Crystal record: KZn2Ga2 (P4/nmm)

This crystal was modelled from BaZn2Ga2 (P4/nmm; itself made from BaZn2Sn2 by substitution) by replacing Ba by K.

Method
We optimised the atoms and lattice with plane-wave PBE in VASP, keeping the symmetry. For comparison we relaxed it with the machine-learned potential SevenNet-l3i5.

Computing times, on virtual CPUs of a shared server
Method | k-points | One run
PBE (VASP) | 8×8×3 | not given
rSCAN (GPAW) | 8×8×3 | 4.1 min on 8 CPUs
SevenNet-l3i5 | n/a | under 1 s on 1 CPU
One run is the wall time to compute the 10-atom cell from scratch, at fixed geometry with those k-points, plus any analysis of its bands, orbitals and charges, which differs between methods.

The density of states is a broadened average over interpolated bands, and can be 20% or more from the value at the Fermi level itself.

Structure
The crystal is tetragonal (P4/nmm). Its primitive cell in POSCAR format:
KZn2Ga2
1.0
4.4457 0 0
0 4.4457 0
0 0 11.2213
Zn Ga K
4 4 2
Direct
0 0.5 0.3664
0.5 0 0.6336
0.5 0.5 0
0 0 0
0.5 0 0.8719
0 0.5 0.1281
0.5 0.5 0.5
0 0 0.5
0 0.5 0.7513
0.5 0 0.2487

Properties
Formation energy (eV/atom): PBE gives −0.039, SevenNet-l3i5 gives −0.081
Volume per atom (Å³): PBE gives 22.18, SevenNet-l3i5 gives 22.60
Density of states at E_F (states/eV per atom): PBE gives 0.46

It has no band gap in PBE, and the states at the Fermi level are mainly Ga p and Zn p.

Stability
At 0 K, SevenNet-l3i5 finds a vibration that is very soft or unstable.